Relaxed structures: MoSTe

In a sheet of MoSTe, a fraction x of the S atoms was replaced by Se. Every composition used one cell of 12 atoms with 4 of these sites, and the atoms and the in-plane lattice relaxed.

A sheet of MoSTe, relaxed in LDA (CP2K):
12
Lattice="-3.3159 5.7433 0 -3.3159 -5.7433 0 0 0 16.3872" pbc="T T F"
Te -3.316 -3.829 6.514
Te -4.974 -0.957 6.514
Te -1.658 -0.957 6.514
Te -3.316 1.914 6.514
Mo -1.658 -2.872 8.413
Mo -3.316 0 8.413
Mo 0 0 8.413
Mo -1.658 2.872 8.413
S -3.316 -3.829 9.875
S -4.974 -0.957 9.875
S -1.658 -0.957 9.875
S -3.316 1.914 9.875

A sheet of Mo4SeS3Te4, relaxed in PBEsol (VASP):
12
Lattice="-3.3295 5.7668 0 -3.3295 -5.7668 0 0 0 16.3918" pbc="T T F"
Te -3.331 -3.844 6.495
Te -4.994 -0.962 6.495
Te -1.665 -0.961 6.54
Te -3.328 1.923 6.495
Mo -6.639 0.012 8.399
Mo -3.35 0.012 8.399
Mo -4.994 2.86 8.399
Mo -1.665 2.883 8.392
S -3.333 -3.843 9.858
S -4.994 -0.965 9.858
S -3.326 1.924 9.858
Se -1.665 -0.961 10.031

A sheet of Mo4SeS3Te4, relaxed in LDA (CP2K):
12
Lattice="-3.332 5.7712 0 -3.332 -5.7712 0 0 0 16.3918" pbc="T T F"
Te -3.333 -3.847 6.497
Te -4.998 -0.963 6.497
Te -1.666 -0.962 6.548
Te -3.331 1.924 6.497
Mo -6.642 0.013 8.401
Mo -3.354 0.013 8.401
Mo -4.998 2.861 8.401
Mo -1.666 2.886 8.393
S -3.336 -3.845 9.852
S -4.998 -0.966 9.852
S -3.328 1.926 9.852
Se -1.666 -0.962 10.025

A sheet of Mo2SeSTe2, relaxed in PBEsol (VASP):
12
Lattice="-3.3468 5.7968 0 -3.3437 -5.795 0 0 0 16.4149" pbc="T T F"
Te -3.346 -3.864 6.489
Te -5.019 -0.965 6.489
Te -1.671 -0.965 6.535
Te -3.344 1.934 6.535
Mo -4.996 -2.885 8.391
Mo -1.693 -2.91 8.397
Mo -6.67 0.014 8.391
Mo -3.366 -0.011 8.397
S -3.348 -3.865 9.848
S -5.021 -0.967 9.848
Se -1.669 -0.963 10.02
Se -3.342 1.935 10.02

A sheet of Mo2SeSTe2, relaxed in LDA (CP2K):
12
Lattice="-3.3494 5.8014 0 -3.3477 -5.8004 0 0 0 16.4149" pbc="T T F"
Te -3.349 -3.867 6.492
Te -5.024 -0.967 6.492
Te -1.673 -0.966 6.543
Te -3.348 1.935 6.543
Mo -5 -2.887 8.393
Mo -1.697 -2.913 8.4
Mo -6.675 0.014 8.393
Mo -3.371 -0.013 8.4
S -3.351 -3.869 9.841
S -5.026 -0.968 9.841
Se -1.67 -0.964 10.013
Se -3.345 1.936 10.013

A sheet of Mo4Se3STe4, relaxed in PBEsol (VASP):
12
Lattice="-3.3626 5.8242 0 -3.3626 -5.8242 0 0 0 16.4379" pbc="T T F"
Te -3.364 -3.884 6.53
Te -5.044 -0.971 6.485
Te -1.681 -0.969 6.53
Te -3.361 1.94 6.53
Mo -5.044 -2.887 8.39
Mo -1.681 -2.912 8.395
Mo -6.703 -0.013 8.39
Mo -3.384 -0.013 8.39
S -5.044 -0.971 9.838
Se -3.366 -3.885 10.01
Se -1.681 -0.967 10.01
Se -3.359 1.939 10.01

A sheet of Mo4Se3STe4, relaxed in LDA (CP2K):
12
Lattice="-3.3664 5.8308 0 -3.3664 -5.8308 0 0 0 16.4379" pbc="T T F"
Te -3.368 -3.888 6.537
Te -5.05 -0.972 6.486
Te -1.683 -0.97 6.537
Te -3.365 1.943 6.537
Mo -5.05 -2.888 8.392
Mo -1.683 -2.915 8.398
Mo -6.709 -0.014 8.392
Mo -3.39 -0.014 8.392
S -5.05 -0.972 9.83
Se -3.37 -3.889 10.001
Se -1.683 -0.968 10.001
Se -3.363 1.942 10.001

A sheet of MoSeTe, relaxed in PBEsol (VASP):
12
Lattice="-3.3802 5.8546 0 -3.3802 -5.8546 0 0 0 16.461" pbc="T T F"
Te -3.38 -3.903 6.526
Te -5.07 -0.976 6.526
Te -1.69 -0.976 6.526
Te -3.38 1.952 6.526
Mo -1.69 -2.927 8.388
Mo -3.38 0 8.388
Mo 0 0 8.388
Mo -1.69 2.927 8.388
Se -3.38 -3.903 9.999
Se -5.07 -0.976 9.999
Se -1.69 -0.976 9.999
Se -3.38 1.952 9.999

A sheet of MoSeTe, relaxed in LDA (CP2K):
12
Lattice="-3.3845 5.8621 0 -3.3845 -5.8621 0 0 0 16.461" pbc="T T F"
Te -3.384 -3.908 6.532
Te -5.077 -0.977 6.532
Te -1.692 -0.977 6.532
Te -3.384 1.954 6.532
Mo -1.692 -2.931 8.39
Mo -3.384 0 8.39
Mo 0 0 8.39
Mo -1.692 2.931 8.39
Se -3.384 -3.908 9.99
Se -5.077 -0.977 9.99
Se -1.692 -0.977 9.99
Se -3.384 1.954 9.99
